Monoclinic Sc3GaAl2N6 from first principles

The starting structure is that of AlN (P6_3mc), with 1/2 of the Al replaced by Sc and 1/6 of the Al replaced by Ga in one ordered arrangement.

We optimised the atoms and lattice with plane-wave PBEsol in VASP, keeping the symmetry. We then ran G0W0@PBEsol (VASP) on the result. For comparison we relaxed it with the machine-learned potential MACE-MPA-0.

Computing times, on virtual CPUs of a shared server
Method | k-points | One run
PBEsol (VASP) | 7×5×7 | 4 min on 2 CPUs
r2SCAN (VASP) | 7×5×7 | 3.9 min on 6 CPUs
G0W0@PBEsol (VASP) | 3×2×3 | 18 min on 16 CPUs
MACE-MPA-0 | n/a | under 1 s on 1 CPU
One run is the wall time to compute the 12-atom cell from scratch, at fixed geometry with those k-points, plus any analysis of its bands, orbitals and charges, which differs between methods.

The G0W0@PBEsol gap is rough, as its k-mesh is coarse. In PBEsol, the conduction edge lies off the points of symmetry and was only roughly located, which at times puts the electron mass 10% or more off.

Monoclinic, Cm (No. 8), with a = 17.807 Å, b = 3.336 Å, c = 4.928 Å, β = 90.1°
N 2a (0.5644, 0, 0.876), 2a (0.1107, 0, 0.390), 2a (0.2134, 0, 0.875), 2a (0.7679, 0, 0.411), 2a (0.8879, 0, 0.909), 2a (0.4554, 0, 0.412)
Al 2a (0.5617, 0, 0.493), 2a (0.2149, 0, 0.492)
Sc 2a (0.7721, 0, 0.974), 2a (0.8880, 0, 0.476), 2a (0.4519, 0, 0.977)
Ga 2a (0.1115, 0, 0.995)

At 0 K, MACE-MPA-0 finds no imaginary vibration in a supercell of 48 atoms.

Property | Method and value
Band gap (eV) | PBEsol gives 2.53, G0W0@PBEsol gives 3.90
Formation energy (eV/atom) | PBEsol gives −1.458, MACE-MPA-0 gives −1.382
Volume per atom (Å³) | PBEsol gives 12.20, MACE-MPA-0 gives 12.58
Bulk modulus (GPa) | MACE-MPA-0 gives 142
Harmonic-mean electron mass (m_e) | PBEsol gives 1.049

In PBEsol the gap is indirect; the valence edge is mainly N p; the conduction edge is mainly Sc d.